Relaxed structures: TaCo2

In TaCo2, one Co atom in 16 was replaced by Fe or Au. All runs used one cell of 24 atoms, in which the atoms and the lattice relaxed.

Au substituting for Co in TaCo2 (Fd-3m), 1 in 16, spin-polarized, relaxed in PBEsol (VASP):
{"group": "R-3m", "cell": {"a": 9.449, "c": 11.652}, "sites": [["Au", "3b", 0, 0, 0.5], ["Co", "9d", 0, 0.5, 0.5], ["Co", "18f", 0, 0.2509, 0], ["Co", "18h", 0.0838, 0.1676, 0.6757], ["Ta", "6c", 0, 0, 0.1213], ["Ta", "18h", 0.0083, 0.5042, 0.8759]]}
